Relaxed structures: Ca2HfZrSb4

In Ca2HfZrSb4, every Ca atom was replaced by Mg, Sr or Ba. Each began in the structure of Ca2HfZrSb4, and the atoms and the lattice relaxed within its symmetry.

Ca2HfZrSb4 (P2/m), relaxed in PBEsol (VASP):
{"group": "P2/m", "cell": {"a": 7.191, "b": 4.135, "c": 7.651, "beta": 108.11}, "sites": [["Ca", "1a", 0, 0, 0], ["Ca", "1e", 0.5, 0.5, 0], ["Hf", "1f", 0, 0.5, 0.5], ["Sb", "2m", 0.2403, 0, 0.7266], ["Sb", "2n", 0.2555, 0.5, 0.2723], ["Zr", "1g", 0.5, 0, 0.5]]}

Mg2HfZrSb4 (P2/m), relaxed in PBEsol (VASP):
{"group": "P2/m", "cell": {"a": 7.021, "b": 4.027, "c": 7.415, "beta": 108.18}, "sites": [["Hf", "1f", 0, 0.5, 0.5], ["Mg", "1a", 0, 0, 0], ["Mg", "1e", 0.5, 0.5, 0], ["Sb", "2m", 0.2468, 0, 0.7455], ["Sb", "2n", 0.249, 0.5, 0.2538], ["Zr", "1g", 0.5, 0, 0.5]]}

Sr2HfZrSb4 (P2/m), relaxed in PBEsol (VASP):
{"group": "P2/m", "cell": {"a": 7.324, "b": 4.214, "c": 7.902, "beta": 107.87}, "sites": [["Hf", "1f", 0, 0.5, 0.5], ["Sb", "2m", 0.2359, 0, 0.7134], ["Sb", "2n", 0.2598, 0.5, 0.2854], ["Sr", "1a", 0, 0, 0], ["Sr", "1e", 0.5, 0.5, 0], ["Zr", "1g", 0.5, 0, 0.5]]}

Ba2HfZrSb4 (P2/m), relaxed in PBEsol (VASP):
{"group": "P2/m", "cell": {"a": 7.437, "b": 4.278, "c": 8.172, "beta": 107.54}, "sites": [["Ba", "1a", 0, 0, 0], ["Ba", "1e", 0.5, 0.5, 0], ["Hf", "1f", 0, 0.5, 0.5], ["Sb", "2m", 0.232, 0, 0.7014], ["Sb", "2n", 0.2638, 0.5, 0.2974], ["Zr", "1g", 0.5, 0, 0.5]]}

Sr2HfZrSb4 (P2/m), held on the lattice of Ca2HfZrSb4, relaxed in r2SCAN (VASP):
{"group": "P2/m", "cell": {"a": 7.314, "b": 4.217, "c": 7.707, "beta": 108.39}, "sites": [["Hf", "1f", 0, 0.5, 0.5], ["Sb", "2m", 0.2366, 0, 0.7159], ["Sb", "2n", 0.2589, 0.5, 0.2829], ["Sr", "1a", 0, 0, 0], ["Sr", "1e", 0.5, 0.5, 0], ["Zr", "1g", 0.5, 0, 0.5]]}

Sr2HfZrSb4 (P2/m), held on the lattice of Ca2HfZrSb4, relaxed in PBEsol (VASP):
{"group": "P2/m", "cell": {"a": 7.191, "b": 4.135, "c": 7.651, "beta": 108.11}, "sites": [["Hf", "1f", 0, 0.5, 0.5], ["Sb", "2m", 0.2375, 0, 0.7176], ["Sb", "2n", 0.2587, 0.5, 0.2813], ["Sr", "1a", 0, 0, 0], ["Sr", "1e", 0.5, 0.5, 0], ["Zr", "1g", 0.5, 0, 0.5]]}
